Relaxed structures: Ge2As2Te5

The amount of Sn in Ge2As2Te5 was varied, by putting it in place of one Ge atom in cells of 36 and 18 atoms. In each cell the atoms and the lattice relaxed.

Ge2As2Te5 (P-3m1), relaxed in r2SCAN+rVV10:
{"group": "P-3m1", "cell": {"a": 4.112, "c": 16.824}, "sites": [["As", "2c", 0, 0, 0.3167], ["Ge", "2d", "1/3", "2/3", 0.8952], ["Te", "1a", 0, 0, 0], ["Te", "2d", "1/3", "2/3", 0.2066], ["Te", "2d", "1/3", "2/3", 0.5918]]}

Sn substituting for Ge in Ge2As2Te5 (P-3m1), 12.5% Sn, relaxed in r2SCAN+rVV10:
{"group": "P3m1", "cell": {"a": 8.254, "c": 16.963}, "sites": [["As", "1c", "2/3", "1/3", 0.3124], ["As", "1c", "2/3", "1/3", 0.6799], ["As", "3d", 0.167, 0.3339, 0.6849], ["As", "3d", 0.1688, 0.3376, 0.3205], ["Ge", "1b", "1/3", "2/3", 0.885], ["Ge", "3d", 0.3331, 0.1665, 0.8959], ["Ge", "3d", 0.501, 0.002, 0.1075], ["Sn", "1a", 0, 0, 0.0988], ["Te", "1a", 0, 0, 0.4075], ["Te", "1a", 0, 0, 0.7946], ["Te", "1b", "1/3", "2/3", 0.2061], ["Te", "1b", "1/3", "2/3", 0.5946], ["Te", "1c", "2/3", "1/3", 0.9995], ["Te", "3d", 0.0013, 0.5006, 0.4081], ["Te", "3d", 0.1714, 0.3427, 0.9961], ["Te", "3d", 0.3314, 0.1657, 0.5932], ["Te", "3d", 0.342, 0.171, 0.2085], ["Te", "3d", 0.5011, 0.0022, 0.7926]]}

Sn substituting for Ge in Ge2As2Te5 (P-3m1), 12.5% Sn, relaxed in rVV10:
{"group": "P3m1", "cell": {"a": 8.477, "c": 17.033}, "sites": [["As", "1c", "2/3", "1/3", 0.3162], ["As", "1c", "2/3", "1/3", 0.6678], ["As", "3d", 0.1677, 0.3355, 0.6794], ["As", "3d", 0.1695, 0.339, 0.3298], ["Ge", "1b", "1/3", "2/3", 0.8772], ["Ge", "3d", 0.3316, 0.1658, 0.8962], ["Ge", "3d", 0.5015, 0.003, 0.1123], ["Sn", "1a", 0, 0, 0.097], ["Te", "1a", 0, 0, 0.4163], ["Te", "1a", 0, 0, 0.7887], ["Te", "1b", "1/3", "2/3", 0.2107], ["Te", "1b", "1/3", "2/3", 0.5873], ["Te", "1c", "2/3", "1/3", 0.9983], ["Te", "3d", 0.0008, 0.5004, 0.4164], ["Te", "3d", 0.1715, 0.343, 0.9954], ["Te", "3d", 0.3308, 0.1654, 0.5845], ["Te", "3d", 0.3425, 0.1712, 0.2133], ["Te", "3d", 0.5009, 0.0018, 0.7862]]}

Sn substituting for Ge in Ge2As2Te5 (P-3m1), 25% Sn, relaxed in r2SCAN+rVV10:
18
Lattice="2.0689 -3.5834 0 2.0689 3.5834 0 0 0 34.0391" pbc="T T T"
Sn 2.069 -1.194 1.782
Te 2.069 1.194 3.711
As 0 0 5.57
Te 2.069 -1.194 7.071
Te 2.069 1.194 10.216
As 0 0 11.739
Te 2.069 -1.194 13.595
Ge 2.069 1.194 15.284
Te 0 0 17.047
Ge 2.069 -1.194 18.808
Te 2.069 1.194 20.499
As 0 0 22.354
Te 2.069 -1.194 23.877
Te 2.069 1.194 27.012
As 0 0 28.528
Te 2.069 -1.194 30.385
Ge 2.069 1.194 32.068
Te 0 0 33.825

Sn substituting for Ge in Ge2As2Te5 (P-3m1), 25% Sn, relaxed in rVV10:
18
Lattice="2.1247 -3.6801 0 2.1247 3.6801 0 0 0 34.1031" pbc="T T T"
Sn 2.125 -1.227 1.825
Te 2.125 1.227 3.805
As 0 0 5.694
Te 2.125 -1.227 7.221
Te 2.125 1.227 10.091
As 0 0 11.634
Te 2.125 -1.227 13.527
Ge 2.125 1.227 15.272
Te 0 0 17.077
Ge 2.125 -1.227 18.878
Te 2.125 1.227 20.627
As 0 0 22.519
Te 2.125 -1.227 24.062
Te 2.125 1.227 26.928
As 0 0 28.465
Te 2.125 -1.227 30.361
Ge 2.125 1.227 32.1
Te 0 0 33.895
